Relaxed structures: Zr2MoB6

One point defect at a time was put into Zr2MoB6: B vacancy; Zr vacancy; B interstitial. The perfect cell has 27 atoms. Its lattice was held, and the atoms relaxed.

A neutral B vacancy in Zr2MoB6 (P6/mmm), 27-atom cell, relaxed in r2SCAN:
26
Lattice="5.3619 0 3.5237 -2.681 4.6436 3.5237 -2.681 -4.6436 3.5237" pbc="T T T"
Mo 0.027 0 0.139
B -0.887 -1.549 1.766
B -0.887 1.549 1.766
Mo 0.016 0 3.402
Zr -0.007 -3.115 3.544
Zr -0.007 3.115 3.544
B 1.759 0 5.235
B -1.828 -3.075 5.299
B 1.811 -3.108 5.286
B -0.892 -1.537 5.275
B 0.874 -1.523 5.259
B -3.613 0 5.323
B -1.753 0 5.28
B 3.592 0 5.274
B -0.892 1.537 5.275
B 0.874 1.523 5.259
B -1.828 3.075 5.299
B 1.811 3.108 5.286
Zr -0.007 -3.102 7.021
Zr 2.661 -1.54 7.046
Mo -0.014 0 7.04
Zr 2.661 1.54 7.046
Zr -0.007 3.102 7.021
B 0.875 -1.533 8.821
B 0.875 1.533 8.821
B -1.616 0 8.855

A neutral B vacancy in Zr2MoB6 (P6/mmm), 27-atom cell, relaxed in PBEsol:
26
Lattice="5.3689 0 3.443 -2.6845 4.6496 3.443 -2.6845 -4.6496 3.443" pbc="T T T"
Mo 0.022 0 0.121
B -0.888 -1.547 1.727
B -0.888 1.547 1.727
Mo 0.01 0 3.355
Zr -0.008 -3.117 3.462
Zr -0.008 3.117 3.462
B 0.876 -1.527 5.141
B 1.764 0 5.115
B 0.876 1.527 5.141
B -1.827 -3.091 5.18
B 1.811 -3.11 5.163
B -0.894 -1.543 5.156
B -3.617 0 5.199
B -1.757 0 5.157
B 3.598 0 5.156
B -0.894 1.543 5.156
B -1.827 3.091 5.18
B 1.811 3.11 5.163
Zr -0.005 -3.107 6.865
Zr 2.667 -1.544 6.884
Mo -0.011 0 6.866
Zr 2.667 1.544 6.884
Zr -0.005 3.107 6.865
B 0.877 -1.537 8.616
B -1.624 0 8.644
B 0.877 1.537 8.616

A neutral Zr vacancy in Zr2MoB6 (P6/mmm), 27-atom cell, relaxed in r2SCAN:
{"group": "R32", "cell": {"a": 9.287, "c": 10.571}, "sites": [["B", "18f", 0.1072, 0.8851, 0.8354], ["B", "18f", 0.1078, 0.8868, 0.1645], ["B", "18f", 0.1084, 0.5567, 0.1666], ["Mo", "9d", 0, 0.6673, 0], ["Zr", "6c", 0, 0, 0.3333], ["Zr", "9d", 0, 0.3291, 0]]}

A neutral Zr vacancy in Zr2MoB6 (P6/mmm), 27-atom cell, relaxed in PBEsol:
{"group": "R32", "cell": {"a": 9.299, "c": 10.329}, "sites": [["B", "18f", 0.1076, 0.8855, 0.3362], ["B", "18f", 0.1078, 0.8871, 0.6635], ["B", "18f", 0.1086, 0.5564, 0.6669], ["Mo", "9e", 0, 0.6679, 0.5], ["Zr", "6c", 0, 0, 0.1668], ["Zr", "9e", 0, 0.3309, 0.5]]}

A neutral B interstitial in Zr2MoB6 (P6/mmm), 27-atom cell, relaxed in r2SCAN:
{"group": "R3m", "cell": {"a": 9.287, "c": 10.571}, "sites": [["B", "3a", 0, 0, 0.169], ["B", "9b", 0.1099, 0.2198, 0.833], ["B", "9b", 0.1103, 0.2207, 0.5046], ["B", "9b", 0.1109, 0.5554, 0.8343], ["B", "9b", 0.2199, 0.11, 0.5043], ["B", "9b", 0.2206, 0.1103, 0.8327], ["B", "9b", 0.2221, 0.4442, 0.8361], ["Mo", "3a", 0, 0, 0.3644], ["Mo", "3a", 0, 0, 0.6687], ["Mo", "3a", 0, 0, 0.9735], ["Zr", "18c", 0.0003, 0.3336, 0.3353]]}

A neutral B interstitial in Zr2MoB6 (P6/mmm), 27-atom cell, relaxed in PBEsol:
{"group": "R3m", "cell": {"a": 9.299, "c": 10.329}, "sites": [["B", "3a", 0, 0, 0.1688], ["B", "9b", 0.1102, 0.2205, 0.8321], ["B", "9b", 0.1105, 0.2211, 0.5053], ["B", "9b", 0.1109, 0.2217, 0.1682], ["B", "9b", 0.2205, 0.1103, 0.5052], ["B", "9b", 0.2211, 0.1105, 0.832], ["B", "9b", 0.2218, 0.1109, 0.169], ["Mo", "3a", 0, 0, 0.3672], ["Mo", "3a", 0, 0, 0.6687], ["Mo", "3a", 0, 0, 0.9704], ["Zr", "18c", 0.0006, 0.3334, 0.002]]}
